Computed properties of YInCu2O4 (R-3m)

YInCu2O4 was derived from YCuO2 (R-3m) by making a 1 + 1 superlattice of Y and In (0001) planes.

How was it computed?
We optimised the atoms and lattice with plane-wave r2SCAN in VASP, keeping the symmetry. We then ran G0W0@PBEsol (VASP) on the result.

Computing times, on virtual CPUs of a shared AMD EPYC server
Method | k-points | One run
r2SCAN (VASP) | 9×9×9 | 3.3 min on 12 CPUs
mBJ (VASP) | 9×9×9 | 34 min on 2 CPUs
HSEsol (VASP) | 5×5×5 | 27 min on 16 CPUs
HSE06 (VASP) | 5×5×5 | 27 min on 16 CPUs
G0W0@PBEsol (VASP) | 3×3×3 | 8.7 min on 4 CPUs
evGW@r2SCAN (VASP) | 3×3×3 | 14 min on 16 CPUs
One run is the wall time to compute the 8-atom cell from scratch, at fixed geometry with those k-points, plus any analysis of its bands, orbitals and charges, which differs between methods.

The G0W0@PBEsol gap is rough, as its basis and k-mesh aren't fully converged. For the thermal conductivity, force constants were fitted to randomly displaced supercells, with k-meshes of their own, for the phonons' Boltzmann equation with three-phonon, four-phonon and isotope scattering. The crystal is perfect, ordered and at its 0 K volume, and conduction and scattering by electrons are left out. With r2SCAN or PBEsol, half of about 90 measured crystals came within a fifth and nine in ten within a factor of 2, not counting the softest and most anharmonic, for which no value is given. Where no program gave Born charges under r2SCAN, PBEsol's were used, which in eleven tests changed a value by up to 4%. A random alloy can conduct several times less than an ordered one, and tens of times less if its masses differ widely. A learned potential lacks long-range dipole forces, and is typically 10 to 25% from DFT.

Where are the atoms?
Trigonal, R-3m (No. 166, hexagonal axes), with a = 3.428 Å, c = 34.392 Å
O 6c (0, 0, 0.3041), 6c (0, 0, 0.1980)
Cu 6c (0, 0, 0.2509)
In 3a (0, 0, 0)
Y 3b (0, 0, 1/2)

What is known of its stability?
At 0 K, r2SCAN finds no imaginary vibration at the zone centre.

What does the calculation predict?
Property | Method and value
Band gap (eV) | r2SCAN gives 0.92, G0W0@PBEsol gives 1.71
Formation energy (eV/atom) | r2SCAN gives −1.979
Volume per atom (Å³) | r2SCAN gives 14.59
Mean lattice thermal conductivity at 300 K (W/(m K)) | r2SCAN gives 13.0

In r2SCAN the gap is indirect; the valence edge is mainly Cu d; the conduction edge is mainly In s, Cu d and O s. evGW@r2SCAN tends to overestimate gaps. The self-consistent evGW@r2SCAN in the program VASP gives a band gap of 2.32 eV.